Relaxed structures: Ba3HfTi2O9

Shear strain was applied to Ba3HfTi2O9 between [100] and [001]. The strain is the decrease of the right angle between them, in hundredths of a radian. Only the atoms relaxed in the strained cells.

Ba3HfTi2O9 (P4/mmm), +2.25% shear strain between [100] and [001], relaxed in PBEsol (VASP):
{"group": "P2/m", "cell": {"a": 4.057, "b": 4.057, "c": 12.076, "beta": 91.29}, "sites": [["Ba", "1e", 0.5, 0.5, 0], ["Ba", "2n", 0.4993, 0.5, 0.6746], ["Hf", "1c", 0, 0, 0.5], ["O", "1a", 0, 0, 0], ["O", "1f", 0, 0.5, 0.5], ["O", "1g", 0.5, 0, 0.5], ["O", "2m", 0.0016, 0, 0.3251], ["O", "2m", 0.4998, 0, 0.8365], ["O", "2n", 0.0004, 0.5, 0.1635], ["Ti", "2m", 0.0006, 0, 0.1635]]}

Ba3HfTi2O9 (P4/mmm), +4.5% shear strain between [100] and [001], relaxed in PBEsol (VASP):
{"group": "P2/m", "cell": {"a": 4.058, "b": 4.057, "c": 12.078, "beta": 92.58}, "sites": [["Ba", "1e", 0.5, 0.5, 0], ["Ba", "2n", 0.4986, 0.5, 0.6746], ["Hf", "1c", 0, 0, 0.5], ["O", "1a", 0, 0, 0], ["O", "1f", 0, 0.5, 0.5], ["O", "1g", 0.5, 0, 0.5], ["O", "2m", 0.0032, 0, 0.3251], ["O", "2m", 0.4996, 0, 0.8365], ["O", "2n", 0.0008, 0.5, 0.1635], ["Ti", "2m", 0.0012, 0, 0.1635]]}

Ba3HfTi2O9 (P4/mmm), +6.75% shear strain between [100] and [001], relaxed in PBEsol (VASP):
{"group": "P2/m", "cell": {"a": 4.059, "b": 4.057, "c": 12.082, "beta": 93.87}, "sites": [["Ba", "1e", 0.5, 0.5, 0], ["Ba", "2n", 0.4978, 0.5, 0.6747], ["Hf", "1c", 0, 0, 0.5], ["O", "1a", 0, 0, 0], ["O", "1f", 0, 0.5, 0.5], ["O", "1g", 0.5, 0, 0.5], ["O", "2m", 0.0048, 0, 0.3251], ["O", "2m", 0.4994, 0, 0.8364], ["O", "2n", 0.0012, 0.5, 0.1635], ["Ti", "2m", 0.0017, 0, 0.1635]]}
